Crystal record: Pt6GaSb (P4/mmm)

Pt6GaSb was derived from Pt6GaBi (P4/mmm; itself made from Pt3Sn by substitution) by replacing Bi by Sb.

Method
We optimised the atoms and lattice with plane-wave r2SCAN in VASP, keeping the symmetry. For comparison we relaxed it with PBE (VASP) and the machine-learned potential PET-OMAD-S.

Computing times, on virtual CPUs of a shared server
Method | k-points | One run
r2SCAN (VASP) | 9×9×5 | 3.4 min on 1 CPU
PBE (VASP) | 9×9×5 | 1.9 min on 1 CPU
r2SCAN+rVV10 (VASP) | 9×9×5 | 3.4 min on 2 CPUs
PET-OMAD-S | n/a | under 1 s on 1 CPU
One run is the wall time to compute the 8-atom cell from scratch, at fixed geometry with those k-points, plus any analysis of its bands, orbitals and charges, which differs between methods.

A machine-learned potential finds that this structure, once disturbed, distorts and gains at least 10 meV per atom. The density of states is a broadened average over interpolated bands, and can be 20% or more from the value at the Fermi level itself.

Structure
{"space_group": "P4/mmm (No. 123)", "abc_angstrom": [3.984, 3.984, 7.959], "angles": [90, 90, 90], "sites": [["Ga", "1b", 0, 0, 0.5], ["Pt", "4i", 0, 0.5, 0.2588], ["Pt", "1c", 0.5, 0.5, 0], ["Pt", "1d", 0.5, 0.5, 0.5], ["Sb", "1a", 0, 0, 0]]}

Properties
Property | Method and value
Formation energy (eV/atom) | r2SCAN gives −0.330, PBE gives −0.312, PET-OMAD-S gives −0.327
Volume per atom (Å³) | r2SCAN gives 15.79, PBE gives 16.16, PET-OMAD-S gives 15.52
Bulk modulus (GPa) | PET-OMAD-S gives 206
Density of states at E_F (states/eV per atom) | r2SCAN gives 0.38, PBE gives 0.42

It has no band gap in r2SCAN, and the states at the Fermi level are mainly Pt d.

Stability
At 0 K, PET-OMAD-S finds it unstable, with imaginary vibration in a supercell of 32 atoms (down to 35i cm⁻¹).